Relaxed structures: SiO2

In SiO2, one Si atom in 9 was replaced by Be, Ir or Pb. All runs used one cell of 27 atoms, in which the atoms and the lattice relaxed.

Be substituting for Si in SiO2 (P3221), 1 in 9, spin-polarized, relaxed in HSE06:
27
Lattice="4.9787 0.0195 5.378 -2.4842 4.5233 5.3898 -2.4841 -4.4834 5.3575" pbc="T T T"
Be 2.382 -0.008 3.605
O 1.501 1.182 4.187
O -1.634 -0.906 4.528
Si -1.192 -2.229 5.324
O 0.185 -1.903 6.081
O -2.353 2.746 6.163
O 0.159 1.908 6.277
O -2.304 -2.66 6.404
Si -1.173 2.203 7.131
Si 1.24 -2.199 7.253
O -1.617 0.824 7.825
O 3.319 0.921 8.023
O 1.387 -0.863 8.136
O 0.79 -3.44 8.197
O -3.453 -1.045 8.163
O -0.914 3.366 8.252
Si -2.526 0.038 8.902
Si 2.396 0.041 9.001
O -3.469 1.074 9.685
O -1.541 -0.711 9.934
O 1.502 0.987 9.942
O 0.7 3.5 9.895
Si -1.148 -2.102 10.639
Si 1.241 2.294 10.833
O 0.204 -1.855 11.46
O 0.176 1.922 11.989
Si 1.311 -2.274 12.549

Be substituting for Si in SiO2 (P3221), 1 in 9, spin-polarized, relaxed in PBEsol:
27
Lattice="4.9576 0.0101 5.4018 -2.463 4.4697 5.3959 -2.4526 -4.4315 5.3695" pbc="T T T"
Be 2.292 -0.023 3.635
O 1.416 1.179 4.223
O -1.598 -0.781 4.603
Si -1.124 -2.144 5.333
O 0.314 -1.861 6.01
O -2.233 2.695 6.095
O 0.277 1.898 6.44
O -2.175 -2.591 6.482
Si -1.144 2.152 7.182
Si 1.275 -2.254 7.253
O -1.62 0.726 7.787
O 3.274 0.808 7.905
O 0.731 -3.532 8.077
O 1.361 -0.977 8.245
O -3.485 -1.1 8.264
O -1.019 3.283 8.341
Si -2.54 0.029 8.931
Si 2.377 0.026 9.001
O -3.483 1.13 9.641
O 1.462 1.049 9.853
O -1.556 -0.648 10.029
O 0.682 3.555 10.025
Si -1.096 -2.053 10.691
Si 1.276 2.303 10.852
O 0.327 -1.786 11.408
O 0.288 1.856 12.067
Si 1.353 -2.273 12.565

Be substituting for Si in SiO2 (P3221), 1 in 9, spin-polarized, relaxed in r2SCAN:
27
Lattice="4.918 0.0038 5.3565 -2.4476 4.4502 5.3494 -2.4351 -4.4212 5.3317" pbc="T T T"
Be 2.261 -0.026 3.611
O 1.387 1.194 4.155
O -1.591 -0.767 4.576
Si -1.11 -2.128 5.285
O 0.331 -1.864 5.945
O -2.207 2.683 6.056
O -2.136 -2.576 6.445
O 0.293 1.881 6.399
Si -1.127 2.116 7.127
Si 1.267 -2.255 7.195
O -1.618 0.696 7.713
O 3.241 0.784 7.817
O 0.702 -3.532 8.005
O -3.476 -1.118 8.211
O 1.34 -0.992 8.192
O -1.017 3.231 8.308
Si -2.54 0.02 8.859
Si 2.35 0.022 8.924
O -3.472 1.136 9.545
O 1.447 1.062 9.752
O -1.569 -0.643 9.969
O 0.659 3.547 9.969
Si -1.088 -2.043 10.606
Si 1.268 2.288 10.772
O 0.344 -1.804 11.29
O 0.293 1.831 11.983
Si 1.345 -2.287 12.462

Ir substituting for Si in SiO2 (P3221), 1 in 9, spin-polarized, relaxed in HSE06:
27
Lattice="5.0812 -0.0605 5.7126 -2.5642 4.0797 5.6826 -2.551 -4.1872 5.7721" pbc="T T T"
O 1.204 -0.716 2.844
Ir 2.664 0.042 3.809
O -1.753 -0.714 4.908
O 1.321 0.556 5.063
O 3.764 -0.504 5.189
Si -1.274 -1.989 5.768
Si 1.246 1.964 5.867
O 0.057 -1.602 6.592
O -2.413 2.014 6.575
O -2.424 -2.419 6.81
O 0.166 1.735 7.042
Si 1.288 -2.19 7.439
Si -1.277 1.96 7.715
O 3.403 0.596 8.342
O 1.577 -1.236 8.709
O -3.579 -1.009 8.695
O -1.571 0.711 8.698
Si 2.459 -0.097 9.449
Si -2.595 -0.127 9.619
O 1.494 1.017 10.128
O -3.547 0.861 10.458
O -1.742 -1.046 10.625
Si 1.359 2.021 11.384
O 0.032 1.674 12.217
O 0.125 -1.824 12.287
Si 1.285 -2.249 13.327
O -1.709 0.387 13.613

Ir substituting for Si in SiO2 (P3221), 1 in 9, spin-polarized, relaxed in PBEsol:
27
Lattice="5.1049 -0.0544 5.7082 -2.58 4.0345 5.6855 -2.5652 -4.1268 5.7658" pbc="T T T"
O 1.198 -0.638 2.792
Ir 2.673 0.044 3.8
O -1.74 -0.632 4.973
O 1.279 0.468 5.047
O 3.809 -0.404 5.187
Si -1.272 -1.94 5.808
Si 1.239 1.903 5.842
O -2.399 2.028 6.528
O 0.061 -1.582 6.658
O -2.433 -2.386 6.839
O 0.176 1.685 7.046
Si 1.318 -2.187 7.471
Si -1.278 1.966 7.692
O 3.408 0.561 8.322
O -3.668 -0.954 8.673
O -1.6 0.727 8.687
O 1.602 -1.275 8.783
Si 2.472 -0.087 9.472
Si -2.641 -0.109 9.602
O 1.477 1.045 10.097
O -3.577 0.879 10.47
O -1.78 -1.057 10.582
Si 1.368 2.05 11.365
O 0.124 -1.807 12.222
O 0.047 1.702 12.22
Si 1.266 -2.21 13.302
O -1.652 0.302 13.597

Ir substituting for Si in SiO2 (P3221), 1 in 9, spin-polarized, relaxed in r2SCAN:
27
Lattice="5.0731 -0.0484 5.6946 -2.5604 4.0286 5.6731 -2.5534 -4.1233 5.7515" pbc="T T T"
O 1.177 -0.679 2.807
Ir 2.65 0.056 3.781
O -1.758 -0.637 4.951
O 1.28 0.503 5.052
O 3.797 -0.407 5.166
Si -1.27 -1.93 5.783
Si 1.238 1.92 5.854
O -2.358 2.009 6.496
O 0.074 -1.572 6.6
O -2.402 -2.371 6.839
O 0.196 1.69 7.065
Si 1.311 -2.171 7.431
Si -1.27 1.936 7.681
O 3.379 0.554 8.288
O 1.571 -1.262 8.744
O -3.651 -0.99 8.686
O -1.608 0.693 8.653
Si 2.441 -0.082 9.435
Si -2.639 -0.118 9.592
O 1.467 1.057 10.062
O -3.569 0.89 10.43
O -1.785 -1.035 10.598
Si 1.377 2.054 11.332
O 0.136 -1.796 12.199
O 0.071 1.711 12.199
Si 1.264 -2.212 13.279
O -1.649 0.328 13.547

Pb substituting for Si in SiO2 (P3221), 1 in 9, relaxed in HSE06:
27
Lattice="4.9718 -0.0091 5.5633 -2.4684 4.5177 5.5408 -2.4334 -4.4741 5.5226" pbc="T T T"
Pb 2.198 -0.036 3.804
O -1.704 -0.847 4.606
O 1.09 1.264 4.846
Si -1.132 -2.121 5.4
O 0.332 -1.741 5.991
O -2.089 2.15 6.154
O -2.125 -2.481 6.633
O 0.333 2.261 7.131
Si 1.327 -2.24 7.18
Si -1.228 2.063 7.507
O 0.732 -3.558 7.851
O 3.41 0.828 8.121
O 1.52 -1.016 8.215
O -1.49 0.658 8.255
O -1.641 3.262 8.516
O -3.358 -1.134 8.564
Si 2.423 -0.01 9.092
Si -2.5 -0.004 9.334
O 1.438 1.011 9.868
O -3.488 1.119 9.953
O 1.243 3.638 10.371
O -1.636 -0.632 10.545
Si 1.442 2.16 11.001
Si -1.166 -1.948 11.351
O 0.35 -1.769 11.878
O 0.281 1.872 12.076
Si 1.446 -2.256 12.97

Pb substituting for Si in SiO2 (P3221), 1 in 9, relaxed in PBEsol:
27
Lattice="4.935 -0.028 5.5452 -2.4482 4.5019 5.5055 -2.3816 -4.4438 5.4898" pbc="T T T"
Pb 2.15 -0.052 3.815
O -1.661 -0.771 4.635
O 0.99 1.307 4.762
Si -1.068 -2.081 5.371
O 0.434 -1.721 5.92
O -1.972 2.172 6.046
O -2.014 -2.457 6.647
O 0.397 2.252 7.144
Si 1.351 -2.274 7.168
Si -1.188 2.04 7.455
O 0.713 -3.642 7.719
O 3.348 0.755 8.017
O -1.477 0.598 8.138
O 1.456 -1.097 8.28
O -1.677 3.201 8.491
O -3.373 -1.156 8.551
Si 2.385 -0.026 9.069
Si -2.488 0 9.269
O 1.396 1.034 9.805
O -3.471 1.157 9.853
O 1.265 3.684 10.38
O -1.603 -0.563 10.51
Si 1.473 2.175 10.958
Si -1.116 -1.907 11.277
O 0.436 -1.767 11.736
O 0.381 1.861 12.111
Si 1.471 -2.274 12.894

Pb substituting for Si in SiO2 (P3221), 1 in 9, relaxed in r2SCAN:
27
Lattice="4.9027 -0.0215 5.5208 -2.4356 4.4962 5.4897 -2.3715 -4.4288 5.4653" pbc="T T T"
Pb 2.115 -0.05 3.798
O -1.66 -0.77 4.62
O 0.984 1.323 4.745
Si -1.065 -2.072 5.351
O 0.438 -1.726 5.888
O -1.952 2.159 6.01
O -1.997 -2.443 6.631
Si 1.348 -2.266 7.139
O 0.396 2.256 7.119
Si -1.183 2.039 7.419
O 0.711 -3.616 7.704
O 3.32 0.771 7.995
O -1.478 0.613 8.112
O 1.447 -1.084 8.237
O -1.68 3.205 8.431
O -3.357 -1.142 8.517
Si 2.361 -0.018 9.034
Si -2.484 0.013 9.236
O 1.375 1.036 9.769
O -3.46 1.166 9.82
O 1.233 3.67 10.34
O -1.603 -0.548 10.472
Si 1.462 2.173 10.914
Si -1.114 -1.884 11.233
O 0.433 -1.754 11.686
O 0.387 1.867 12.076
Si 1.459 -2.254 12.846
